Relaxed structures: BaSrAg2Te2F2

In BaSrAg2Te2F2, every Sr atom was replaced by Ca, Cd or Pb. Each began in the structure of BaSrAg2Te2F2, and the atoms and the lattice relaxed within its symmetry.

BaSrAg2Te2F2 (P4mm), relaxed in PBEsol (GPAW):
{"group": "P4mm", "cell": {"a": 4.396, "c": 9.486}, "sites": [["Ag", "2c", 0, 0.5, 0.9997], ["Ba", "1a", 0, 0, 0.3591], ["F", "2c", 0, 0.5, 0.5163], ["Sr", "1b", 0.5, 0.5, 0.6469], ["Te", "1a", 0, 0, 0.8102], ["Te", "1b", 0.5, 0.5, 0.1907]]}

BaSrAg2Te2F2 (P4mm), relaxed in LDA (SIESTA):
{"group": "P4mm", "cell": {"a": 4.368, "c": 9.224}, "sites": [["Ag", "2c", 0, 0.5, 0.9991], ["Ba", "1a", 0, 0, 0.3607], ["F", "2c", 0, 0.5, 0.5165], ["Sr", "1b", 0.5, 0.5, 0.6476], ["Te", "1a", 0, 0, 0.8037], ["Te", "1b", 0.5, 0.5, 0.1956]]}

BaCaAg2Te2F2 (P4mm), relaxed in PBEsol (GPAW):
{"group": "P4mm", "cell": {"a": 4.301, "c": 9.554}, "sites": [["Ag", "2c", 0, 0.5, 0.9959], ["Ba", "1a", 0, 0, 0.3621], ["Ca", "1b", 0.5, 0.5, 0.6406], ["F", "2c", 0, 0.5, 0.5251], ["Te", "1a", 0, 0, 0.8024], ["Te", "1b", 0.5, 0.5, 0.1918]]}

BaCaAg2Te2F2 (P4mm), relaxed in LDA (SIESTA):
{"group": "P4mm", "cell": {"a": 4.265, "c": 9.343}, "sites": [["Ag", "2c", 0, 0.5, 0.9949], ["Ba", "1a", 0, 0, 0.3643], ["Ca", "1b", 0.5, 0.5, 0.6416], ["F", "2c", 0, 0.5, 0.5256], ["Te", "1a", 0, 0, 0.7959], ["Te", "1b", 0.5, 0.5, 0.196]]}

BaCdAg2Te2F2 (P4mm), unstable to distortion according to a learned potential, relaxed in PBEsol (GPAW):
{"group": "P4mm", "cell": {"a": 4.232, "c": 9.801}, "sites": [["Ag", "2c", 0, 0.5, 0.9918], ["Ba", "1a", 0, 0, 0.3767], ["Cd", "1b", 0.5, 0.5, 0.6673], ["F", "2c", 0, 0.5, 0.5213], ["Te", "1a", 0, 0, 0.7894], ["Te", "1b", 0.5, 0.5, 0.1792]]}

BaCdAg2Te2F2 (P4mm), unstable to distortion according to a learned potential, relaxed in LDA (SIESTA):
{"group": "P4mm", "cell": {"a": 4.198, "c": 9.583}, "sites": [["Ag", "2c", 0, 0.5, 0.9909], ["Ba", "1a", 0, 0, 0.3761], ["Cd", "1b", 0.5, 0.5, 0.6659], ["F", "2c", 0, 0.5, 0.5225], ["Te", "1a", 0, 0, 0.7845], ["Te", "1b", 0.5, 0.5, 0.1854]]}

BaPbAg2Te2F2 (P4mm), relaxed in PBEsol (GPAW):
{"group": "P4mm", "cell": {"a": 4.363, "c": 9.628}, "sites": [["Ag", "2c", 0, 0.5, 0.9978], ["Ba", "1a", 0, 0, 0.3664], ["F", "2c", 0, 0.5, 0.5117], ["Pb", "1b", 0.5, 0.5, 0.6669], ["Te", "1a", 0, 0, 0.8024], ["Te", "1b", 0.5, 0.5, 0.1839]]}

BaPbAg2Te2F2 (P4mm), relaxed in LDA (SIESTA):
{"group": "P4mm", "cell": {"a": 4.35, "c": 9.35}, "sites": [["Ag", "2c", 0, 0.5, 0.9986], ["Ba", "1a", 0, 0, 0.366], ["F", "2c", 0, 0.5, 0.5108], ["Pb", "1b", 0.5, 0.5, 0.6653], ["Te", "1a", 0, 0, 0.7985], ["Te", "1b", 0.5, 0.5, 0.1902]]}

BaCaAg2Te2F2 (P4mm), held on the lattice of BaSrAg2Te2F2, relaxed in r2SCAN (VASP):
{"group": "P4mm", "cell": {"a": 4.44, "c": 9.703}, "sites": [["Ag", "2c", 0, 0.5, 0.9968], ["Ba", "1a", 0, 0, 0.3663], ["Ca", "1b", 0.5, 0.5, 0.6343], ["F", "2c", 0, 0.5, 0.5231], ["Te", "1a", 0, 0, 0.8047], ["Te", "1b", 0.5, 0.5, 0.1938]]}

BaCaAg2Te2F2 (P4mm), held on the lattice of BaSrAg2Te2F2, relaxed in PBEsol (GPAW):
{"group": "P4mm", "cell": {"a": 4.399, "c": 9.473}, "sites": [["Ag", "2c", 0, 0.5, 0.9965], ["Ba", "1a", 0, 0, 0.3622], ["Ca", "1b", 0.5, 0.5, 0.6367], ["F", "2c", 0, 0.5, 0.5244], ["Te", "1a", 0, 0, 0.8059], ["Te", "1b", 0.5, 0.5, 0.1921]]}

BaCaAg2Te2F2 (P4mm), held on the lattice of BaSrAg2Te2F2, relaxed in LDA (SIESTA):
{"group": "P4mm", "cell": {"a": 4.371, "c": 9.211}, "sites": [["Ag", "2c", 0, 0.5, 0.9958], ["Ba", "1a", 0, 0, 0.3645], ["Ca", "1b", 0.5, 0.5, 0.6373], ["F", "2c", 0, 0.5, 0.5248], ["Te", "1a", 0, 0, 0.799], ["Te", "1b", 0.5, 0.5, 0.1969]]}
